Crystal record: IrAl7 (Pmmm)

IrAl7 was built from AgAl7 (Pmmm) by replacing Ag by Ir.

How was it computed?
r2SCAN: meta-GGA DFT (our DFT code), gave the structure
PBEsol: plane-wave DFT (our DFT code), relaxed for itself
PET-OMAD-S: machine-learned potential, relaxed for itself
GAM: plane-wave DFT (VASP), relaxed for itself

Computing times, on virtual CPUs of a shared Intel Xeon server
Method | k-points | One run
r2SCAN (our DFT code) | 13×9×3 | 2.8 min on 1 CPU
PBEsol (our DFT code) | 13×9×3 | 54 s on 1 CPU
GAM (VASP) | 13×9×3 | not given
r2SCAN+SOC (our DFT code) | 13×9×3 | 3.2 min on 1 CPU
HSE12s (our DFT code) | 11×7×3 | 2.4 min on 2 CPUs
HSE06 (our DFT code) | 11×7×3 | 2.1 min on 2 CPUs
PET-OMAD-S | n/a | under 1 s on 1 CPU
One run is the wall time to compute the 8-atom cell from scratch, at fixed geometry with those k-points, plus any analysis of its bands, orbitals and charges, which differs between methods.

GAM is a nonseparable gradient functional of the Minnesota family, made for molecules, including those with transition metals. The density of states is a broadened average over interpolated bands, and can be 20% or more from the value at the Fermi level itself.

Where are the atoms?
The crystal is orthorhombic (Pmmm). Its primitive cell in POSCAR format:
IrAl7
1.0
2.856 0 0
0 3.8262 0
0 0 11.0802
Al Ir
7 1
Direct
0 0 0.5
0 0 0.241
0 0 0.759
0.5 0.5 0.1154
0.5 0.5 0.8846
0.5 0.5 0.3673
0.5 0.5 0.6327
0 0 0

What is known of its stability?
At 0 K, PBEsol finds an imaginary vibration in a supercell of 240 atoms, which may only come from too few k-points, though PBEsol in the program GPAW finds no imaginary vibration at the zone centre.

What does the calculation predict?
Property | r2SCAN | PBEsol | PET-OMAD-S | GAM
Formation energy (eV/atom) | −0.266 | −0.237 | −0.220 | −0.219
Volume per atom (Å³) | 15.14 | 15.22 | 15.26 | 14.83
Bulk modulus (GPa) | n/a | 115 | 106 | n/a
Density of states at E_F (states/eV per atom) | 0.27 | 0.30 | n/a | 0.30
Shear modulus (GPa) | n/a | 63 | 48 | n/a
Debye temperature from elasticity (K) | n/a | 466 | 406 | n/a
Highest phonon at Γ (cm⁻¹) | n/a | 408 | 411 | n/a

It has no band gap in r2SCAN. It has none in HSE12s or HSE06 either.